Crystal record: Cs2CuAgCrTe4 (Cm)

Cs2CuAgCrTe4 was modelled from Na2Cu2CrTe4 (C2/m) by replacing Na by Cs, then replacing 50% of the Cu by Ag in an ordered pattern.

How was it computed?
Structure relaxed by r2SCAN in our DFT code. Relaxed separately: the hybrid HSE06 (our DFT code).

Computing times, on virtual CPUs of a shared AMD EPYC server
Method | k-points | One run
r2SCAN (our DFT code) | 8×4×8 | 4.3 min on 2 CPUs
r2SCAN (VASP) | 8×4×8 | not given
r2SCAN+rVV10 (our DFT code) | 8×4×8 | 1.8 min on 4 CPUs
HSE06 (our DFT code) | 8×4×8 | 3 min on 16 CPUs
HSE12s (our DFT code) | 8×4×8 | 2.8 min on 16 CPUs
PBEsol+DMFT (w2dynamics) | 8×8×4 | not given
One run is the wall time to compute the 9-atom cell from scratch, at fixed geometry with those k-points, plus any analysis of its bands, orbitals and charges, which differs between methods. DMFT's k-points and times are for primitive cells, which can have fewer atoms, and one run covers its bands and all the iterations of its loop.

HSE06 tends to make a metal's bands too wide and its moments too large, so a GGA is often nearer to measurement. The density of states is a broadened average over interpolated bands, and can be 20% or more from the value at the Fermi level itself. Bulk Cs2CuAgCrTe4 was computed with parallel spins. At its relaxed geometry under PBEsol, the lower of two antiparallel starts ends within 15 meV per magnetic atom, so the true order is left open.

Where are the atoms?
data_Cs2CuAgCrTe4
_symmetry_space_group_name_H-M 'Cm'
_symmetry_Int_Tables_number 8
_cell_length_a 16.197
_cell_length_b 4.214
_cell_length_c 8.852
_cell_angle_alpha 90
_cell_angle_beta 108.9
_cell_angle_gamma 90
loop_
_atom_site_label
_atom_site_fract_x
_atom_site_fract_y
_atom_site_fract_z
Cs1 0.1311 0 0.5651
Cs2 0.8686 0 0.433
Cr1 0.9991 0 0.9984
Ag1 0.3057 0 0.019
Cu1 0.6915 0 0.9874
Te1 0.179 0 0.1637
Te2 0.8158 0 0.8259
Te3 0.4853 0 0.2011
Te4 0.5239 0 0.8064

What does the calculation predict?
Property | r2SCAN | HSE06
Formation energy (eV/atom) | −0.621 | −0.617
Spin moment per atom (μB) | 0.31 | 0.30
Volume per atom (Å³) | 31.75 | 31.78
Density of states within 0.4 eV of E_F (states/eV per atom) | 0.41 | 0.29

It has no band gap in r2SCAN. It has none in HSE06 or HSE12s either. PBEsol in our DFT code disagrees on the formation energy, giving −0.434 eV/atom. OFR2 in the program VASP has no result, as it failed a test of convergence. Dynamical mean-field theory (PBEsol+DMFT in w2dynamics; U = 4.5 eV and J = 0.7 eV on Cr d; a static U of 2 eV on Te p) describes the paramagnet at 600 K. Such results depend on U and J, and some true Mott insulators stay metals. The paramagnet is a metal whose carriers scatter off the localised d electrons of Cr, so no mass enhancement is given. It has unscreened d moments of up to 3.5 μB.

What is known of its stability?
At 0 K, the machine-learned potential SevenNet-0 finds no imaginary vibration in a supercell of 18 atoms. Its r2SCAN energy of mixing from Cs2Cu2CrTe4 and Cs2Ag2CrTe4 in the C2/m structure is +12 meV/atom.